Relaxed structures: CsK2CdF5

One point defect at a time was put into CsK2CdF5: Cd vacancy; K-on-Cs antisite. The perfect cell has 36 atoms. Its lattice was held, and the atoms relaxed.

CsK2CdF5 (Immm), relaxed in r2SCAN+D3(BJ)-ATM:
{"group": "Immm", "cell": {"a": 4.35, "b": 6.386, "c": 12.455}, "sites": [["Cd", "2c", 0, 0, 0.5], ["Cs", "2a", 0, 0, 0], ["F", "2d", 0, 0.5, 0], ["F", "8l", 0, 0.2347, 0.3676], ["K", "4j", 0, 0.5, 0.2131]]}

A neutral Cd vacancy in CsK2CdF5 (Immm), 36-atom cell, spin-polarized, relaxed in r2SCAN:
{"group": "Fmmm", "cell": {"a": 8.733, "b": 12.833, "c": 24.989}, "sites": [["Cd", "4b", 0, 0, 0.5], ["Cd", "8f", 0.25, 0.25, 0.25], ["Cs", "8e", 0.25, 0.25, 0], ["Cs", "8i", 0, 0, 0.2492], ["F", "8c", 0, 0.25, 0.25], ["F", "8g", 0.2341, 0, 0.5], ["F", "16m", 0, 0.1147, 0.4359], ["F", "16m", 0, 0.1283, 0.0745], ["F", "32p", 0.2495, 0.1326, 0.1852], ["K", "16m", 0, 0.2372, 0.3551], ["K", "16n", 0.2201, 0, 0.1031]]}

A neutral Cd vacancy in CsK2CdF5 (Immm), 36-atom cell, spin-polarized, relaxed in PBEsol:
{"group": "Fmmm", "cell": {"a": 8.727, "b": 12.758, "c": 24.952}, "sites": [["Cd", "4b", 0, 0, 0.5], ["Cd", "8f", 0.25, 0.25, 0.25], ["Cs", "8e", 0.25, 0.25, 0], ["Cs", "8i", 0, 0, 0.2491], ["F", "8c", 0, 0.25, 0.25], ["F", "8g", 0.2347, 0, 0.5], ["F", "16m", 0, 0.116, 0.4363], ["F", "16m", 0, 0.13, 0.0757], ["F", "32p", 0.2492, 0.1317, 0.3141], ["K", "16m", 0, 0.2355, 0.3551], ["K", "16n", 0.216, 0, 0.1023]]}

A neutral Cd vacancy in CsK2CdF5 (Immm), 36-atom cell, spin-polarized, relaxed in r2SCAN+D3(BJ)-ATM:
{"group": "Fmmm", "cell": {"a": 8.701, "b": 12.771, "c": 24.91}, "sites": [["Cd", "4b", 0, 0, 0.5], ["Cd", "8f", 0.25, 0.25, 0.25], ["Cs", "8e", 0.25, 0.25, 0], ["Cs", "8i", 0, 0, 0.2493], ["F", "8c", 0, 0.25, 0.25], ["F", "8g", 0.2348, 0, 0.5], ["F", "16m", 0, 0.115, 0.4357], ["F", "16m", 0, 0.1278, 0.0741], ["F", "32p", 0.2494, 0.1323, 0.185], ["K", "16m", 0, 0.2379, 0.3552], ["K", "16n", 0.221, 0, 0.1031]]}

A neutral K-on-Cs antisite in CsK2CdF5 (Immm), 36-atom cell, relaxed in r2SCAN:
{"group": "Fmm2", "cell": {"a": 12.833, "b": 24.989, "c": 8.733}, "sites": [["Cd", "8c", 0, 0.2493, 0.0037], ["Cd", "8d", 0.2486, 0, 0.251], ["Cs", "4a", 0, 0, 0.4822], ["Cs", "8b", 0.25, 0.25, 0.2556], ["F", "8c", 0, 0.249, 0.2538], ["F", "8d", 0.2145, 0, 0.0014], ["F", "16e", 0.1162, 0.1831, 0.0015], ["F", "16e", 0.1177, 0.1847, 0.5063], ["F", "16e", 0.127, 0.0627, 0.7363], ["F", "16e", 0.1403, 0.0685, 0.274], ["K", "4a", 0, 0, 0.9127], ["K", "8c", 0, 0.1426, 0.2565], ["K", "8c", 0, 0.1437, 0.748], ["K", "16e", 0.2484, 0.1063, 0.0097]]}

A neutral K-on-Cs antisite in CsK2CdF5 (Immm), 36-atom cell, relaxed in PBEsol:
{"group": "Fmm2", "cell": {"a": 12.758, "b": 24.952, "c": 8.727}, "sites": [["Cd", "8c", 0, 0.2489, 0.0041], ["Cd", "8d", 0.2484, 0, 0.2509], ["Cs", "4a", 0, 0, 0.4796], ["Cs", "8b", 0.25, 0.25, 0.2575], ["F", "8c", 0, 0.2487, 0.2542], ["F", "8d", 0.2096, 0, 0.0015], ["F", "16e", 0.1167, 0.1826, 0.001], ["F", "16e", 0.1186, 0.1853, 0.5074], ["F", "16e", 0.1266, 0.0626, 0.7313], ["F", "16e", 0.1404, 0.0686, 0.2783], ["K", "4a", 0, 0, 0.9046], ["K", "8c", 0, 0.1425, 0.2577], ["K", "8c", 0, 0.1439, 0.7468], ["K", "16e", 0.2488, 0.1062, 0.0111]]}

A neutral K-on-Cs antisite in CsK2CdF5 (Immm), 36-atom cell, relaxed in r2SCAN+D3(BJ)-ATM:
{"group": "Fmm2", "cell": {"a": 12.771, "b": 24.91, "c": 8.701}, "sites": [["Cd", "8c", 0, 0.2494, 0.0033], ["Cd", "8d", 0.2485, 0, 0.2512], ["Cs", "4a", 0, 0, 0.4835], ["Cs", "8b", 0.25, 0.25, 0.2551], ["F", "8c", 0, 0.2491, 0.2534], ["F", "8d", 0.214, 0, 0.0017], ["F", "16e", 0.1165, 0.183, 0.0012], ["F", "16e", 0.1181, 0.1845, 0.5058], ["F", "16e", 0.1269, 0.0629, 0.7371], ["F", "16e", 0.1395, 0.0686, 0.2737], ["K", "4a", 0, 0, 0.9158], ["K", "8c", 0, 0.1427, 0.256], ["K", "8c", 0, 0.1437, 0.7482], ["K", "16e", 0.2482, 0.1062, 0.0094]]}
